Relaxed structures: CuFeBr2I2

In CuFeBr2I2, every Cu atom was replaced by Li or Ag. Each began in the structure of CuFeBr2I2, and the atoms and the lattice relaxed within its symmetry.

CuFeBr2I2 (C2), spin-polarized, relaxed in PBEsol:
{"group": "C2", "cell": {"a": 8.304, "b": 10.944, "c": 5.784, "beta": 134.02}, "sites": [["Br", "4c", 0.2276, 0.8805, 0.9693], ["Cu", "2a", 0, 0.9992, 0], ["Fe", "2b", 0, 0.7612, 0.5], ["I", "4c", 0.245, 0.6288, 0.4919]]}

CuFeBr2I2 (C2), spin-polarized, relaxed in r2SCAN:
{"group": "C2", "cell": {"a": 8.547, "b": 11.071, "c": 5.958, "beta": 133.89}, "sites": [["Br", "4c", 0.2181, 0.8796, 0.9595], ["Cu", "2a", 0, 0.001, 0], ["Fe", "2b", 0, 0.7609, 0.5], ["I", "4c", 0.2454, 0.629, 0.4995]]}

LiFeBr2I2 (C2), spin-polarized, relaxed in PBEsol:
{"group": "C2", "cell": {"a": 8.473, "b": 11.096, "c": 5.997, "beta": 134.38}, "sites": [["Br", "4c", 0.2136, 0.6181, 0.9502], ["Fe", "2b", 0, 0.7374, 0.5], ["I", "4c", 0.2448, 0.3664, 0.4769], ["Li", "2a", 0, 0.0145, 0]]}

LiFeBr2I2 (C2), spin-polarized, relaxed in r2SCAN:
{"group": "C2", "cell": {"a": 8.67, "b": 11.317, "c": 6.188, "beta": 134.27}, "sites": [["Br", "4c", 0.2236, 0.8796, 0.9409], ["Fe", "2b", 0, 0.7622, 0.5], ["I", "4c", 0.2347, 0.6342, 0.4865], ["Li", "2a", 0, 0.9892, 0]]}

AgFeBr2I2 (C2), spin-polarized, relaxed in PBEsol:
{"group": "C2", "cell": {"a": 8.369, "b": 11.231, "c": 5.982, "beta": 133.52}, "sites": [["Ag", "2a", 0, 0.0061, 0], ["Br", "4c", 0.2376, 0.8748, 0.948], ["Fe", "2b", 0, 0.7603, 0.5], ["I", "4c", 0.2261, 0.6315, 0.4584]]}

AgFeBr2I2 (C2), spin-polarized, relaxed in r2SCAN:
{"group": "C2", "cell": {"a": 8.605, "b": 11.411, "c": 6.186, "beta": 133.42}, "sites": [["Ag", "2a", 0, 0.008, 0], ["Br", "4c", 0.2296, 0.8731, 0.9379], ["Fe", "2b", 0, 0.7602, 0.5], ["I", "4c", 0.2262, 0.6323, 0.465]]}
